Computed properties of ZnMg4SeTe4 (Imm2)

ZnMg4SeTe4 was built from CdHg4SeTe4 (Imm2; itself made from HgTe by substitution) by replacing Cd by Zn, then replacing Hg by Mg.

Method
r2SCAN: meta-GGA DFT (VASP), gave the structure
HSE06: hybrid DFT (VASP), at the r2SCAN geometry
PBEsol: plane-wave DFT (VASP), relaxed for itself

Computing times, on virtual CPUs of a shared Intel Xeon server
Method | k-points | One run
r2SCAN (VASP) | 6×6×6 | 4.9 min on 4 CPUs
PBEsol (VASP) | 6×6×6 | 3.8 min on 1 CPU
MS1 (VASP) | 6×6×6 | 8.2 min on 2 CPUs
HSE06 (VASP) | 3×3×3 | 3.3 min on 8 CPUs
One run is the wall time to compute the 10-atom cell from scratch, at fixed geometry with those k-points, plus any analysis of its bands, orbitals and charges, which differs between methods.

Spin-orbit coupling is left out of the properties listed below, though the crystal holds Te.

Properties
Property | Method and value
Band gap (eV) | r2SCAN gives 2.36, HSE06 gives 2.69, PBEsol gives 1.73
Formation energy (eV/atom) | r2SCAN gives −1.024, PBEsol gives −0.800
Volume per atom (Å³) | r2SCAN gives 31.05, PBEsol gives 30.73
Harmonic-mean electron mass (m_e) | r2SCAN gives 0.206, PBEsol gives 0.164

In r2SCAN the gap is direct; the valence edge is mainly Te p; the conduction edge is mainly Zn s and Te s.

Stability
At 0 K, the machine-learned potential PET-OMat-S finds no imaginary vibration in a supercell of 40 atoms.

Structure
{"space_group": "Imm2 (No. 44)", "abc_angstrom": [4.442, 4.445, 31.449], "angles": [90, 90, 90], "sites": [["Se", "2b", 0.5, 0, 0.4524], ["Zn", "2a", 0, 0, 0.5961], ["Te", "2b", 0, 0.5, 0.3558], ["Te", "2b", 0.5, 0, 0.2496], ["Te", "2b", 0, 0.5, 0.1434], ["Te", "2b", 0.5, 0, 0.0489], ["Mg", "2a", 0, 0, 0.996], ["Mg", "2a", 0, 0, 0.4085], ["Mg", "2a", 0, 0, 0.8028], ["Mg", "2a", 0, 0, 0.1965]]}